Relaxed structures: AlB2N3

Films of AlB2N3 with (010) faces were cut to different thicknesses. Each has the bulk's composition, and bare surfaces. Indices refer to the conventional cell of the ordered crystal (Cc). The in-plane lattice was held at the bulk's, and all atoms relaxed.

AlB2N3 (Cc), relaxed in r2SCAN (VASP):
{"group": "Cc", "cell": {"a": 4.604, "b": 8.0, "c": 5.982, "beta": 103.63}, "sites": [["Al", "4a", 0.2181, 0.0889, 0.4101], ["B", "4a", 0.2488, 0.4286, 0.518], ["B", "4a", 0.2607, 0.2417, 0.0159], ["N", "4a", 0.0613, 0.2823, 0.495], ["N", "4a", 0.0866, 0.0897, 0.0678], ["N", "4a", 0.126, 0.4054, 0.9973]]}

AlB2N3 (Cc), relaxed in PBEsol (GPAW):
{"group": "Cc", "cell": {"a": 4.617, "b": 8.027, "c": 5.954, "beta": 103.76}, "sites": [["Al", "4a", 0.2183, 0.0889, 0.4105], ["B", "4a", 0.2492, 0.4282, 0.5176], ["B", "4a", 0.2601, 0.2417, 0.0155], ["N", "4a", 0.0606, 0.2828, 0.4959], ["N", "4a", 0.0851, 0.091, 0.0659], ["N", "4a", 0.128, 0.4058, 0.9986]]}

The (010) surface of AlB2N3 (Cc), 4.0 Å film, relaxed in r2SCAN (VASP):
12
Lattice="5.9819 0.0225 0 -1.1013 4.4703 0 0 0 15.8623" pbc="T T F"
N 3.915 4.031 6.036
B 5.19 0.888 6.076
N -0.277 2.053 6.489
B 5.115 3.385 6.77
N 2.812 1.768 7.802
Al 0.855 1.358 7.934
Al 3.295 3.604 7.928
N -0.729 3.992 8.06
B 2.675 1.139 9.092
N 2.163 4.3 9.373
N 1.475 1.785 9.826
B 1.649 3.112 9.786

The (010) surface of AlB2N3 (Cc), 4.0 Å film, relaxed in PBEsol (GPAW):
12
Lattice="5.9539 0.0101 0 -1.1055 4.4822 0 0 0 15.8623" pbc="T T F"
N 3.888 4.024 6.026
B 5.148 0.878 6.068
N -0.284 2.065 6.461
B 5.081 3.381 6.752
N 2.818 1.758 7.812
Al 0.848 1.369 7.919
Al 3.273 3.616 7.943
N -0.712 3.994 8.05
B 2.656 1.135 9.11
N 2.14 4.311 9.401
N 1.464 1.778 9.837
B 1.619 3.114 9.795

The (010) surface of AlB2N3 (Cc), 8.0 Å film, relaxed in r2SCAN (VASP):
24
Lattice="5.9819 0.0225 0 -1.1013 4.4703 0 0 0 19.8815" pbc="T T F"
N 3.317 1.525 6.848
N 4.283 4.307 6.81
Al 2.828 3.265 6.894
B 4.834 1.183 6.976
N -0.358 2.169 7.591
B 5.068 3.513 7.821
B 2.767 0.978 8.071
N 1.833 4.043 8.217
Al 0.276 1.328 9.133
N -0.932 3.972 9.187
N 2.178 1.809 9.258
B 2.042 3.323 9.428
B 5.033 3.335 10.454
N 5.169 1.82 10.624
Al 3.267 1.34 10.748
N 2.059 3.983 10.695
N 4.824 4.054 11.665
B -0.224 0.967 11.811
B 2.077 3.502 12.06
N 2.633 2.18 12.291
B 1.843 1.172 12.906
N 0.326 1.513 13.034
Al -0.163 3.254 12.988
N 1.292 4.296 13.072

The (010) surface of AlB2N3 (Cc), 8.0 Å film, relaxed in PBEsol (GPAW):
24
Lattice="5.9539 0.0101 0 -1.1055 4.4822 0 0 0 19.8815" pbc="T T F"
N 3.294 1.51 6.847
N 4.255 4.313 6.791
Al 2.787 3.261 6.895
B 4.805 1.176 6.954
N -0.343 2.186 7.544
B 5.043 3.513 7.79
B 2.755 0.979 8.086
N 1.816 4.055 8.241
Al 0.264 1.329 9.108
N -0.94 3.969 9.163
N 2.17 1.812 9.262
B 2.032 3.321 9.445
B 5.009 3.327 10.436
N 5.147 1.817 10.62
N 2.037 3.974 10.719
Al 3.241 1.334 10.774
N 4.793 4.06 11.64
B -0.222 0.974 11.795
B 2.066 3.508 12.092
N 2.634 2.191 12.337
B 1.828 1.171 12.928
N 0.317 1.505 13.035
Al -0.19 3.256 12.987
N 1.278 4.308 13.09

The (010) surface of AlB2N3 (Cc), 12.1 Å film, relaxed in r2SCAN (VASP):
36
Lattice="5.9819 0.0225 0 -1.1013 4.4703 0 0 0 23.9007" pbc="T T F"
N 3.294 1.499 6.832
N 4.268 4.315 6.815
Al 2.828 3.249 6.882
B 4.812 1.188 6.985
N -0.405 2.183 7.619
B 5.035 3.535 7.846
B 2.749 0.943 8.054
N 1.84 4.01 8.224
Al 0.246 1.368 9.162
N 2.173 1.765 9.233
N -0.959 4.019 9.201
B 2.053 3.268 9.42
B 5.065 3.434 10.496
N 5.153 1.91 10.638
Al 3.257 1.251 10.692
N 2.082 3.89 10.716
N -0.974 4.211 11.686
B 5.67 1.108 11.854
B 2.128 3.332 12.046
N 2.568 1.987 12.215
N -0.358 1.644 13.184
Al -0.285 3.475 13.209
N 1.612 4.134 13.263
B 2.625 1.188 13.405
B 5.595 1.044 14.481
N 2.582 1.796 14.7
Al 2.686 3.614 14.738
N 4.613 4.011 14.667
N 5.382 1.786 15.677
B 5.189 3.189 15.847
B 2.595 1.288 16.055
N 2.035 4.43 16.282
B 1.27 3.411 16.916
Al 0.388 1.002 17.018
N 1.828 2.069 17.085
N -0.248 3.723 17.069

The (010) surface of AlB2N3 (Cc), 12.1 Å film, relaxed in PBEsol (GPAW):
36
Lattice="5.9539 0.0101 0 -1.1055 4.4822 0 0 0 23.9007" pbc="T T F"
N 3.27 1.481 6.806
N 4.245 4.323 6.799
Al 2.794 3.245 6.865
B 4.781 1.18 6.961
N -0.402 2.199 7.583
B 5.006 3.536 7.823
B 2.734 0.942 8.045
N 1.817 4.019 8.224
Al 0.236 1.371 9.141
N 2.17 1.769 9.216
N -0.969 4.021 9.186
B 2.043 3.267 9.416
B 5.039 3.428 10.486
N 5.135 1.909 10.637
Al 3.238 1.244 10.693
N 2.06 3.883 10.718
N -0.979 4.225 11.673
B 5.646 1.102 11.846
B 2.116 3.338 12.055
N 2.55 1.989 12.227
N -0.364 1.637 13.183
Al -0.292 3.48 13.207
N 1.606 4.145 13.263
B 2.615 1.181 13.415
B 5.572 1.031 14.485
N 2.561 1.784 14.714
N 4.594 4.016 14.685
Al 2.66 3.618 14.76
N 5.347 1.783 15.676
B 5.158 3.188 15.856
B 2.582 1.29 16.077
N 2.022 4.445 16.317
B 1.252 3.416 16.94
Al 0.37 0.999 17.035
N 1.821 2.077 17.101
N -0.26 3.717 17.094
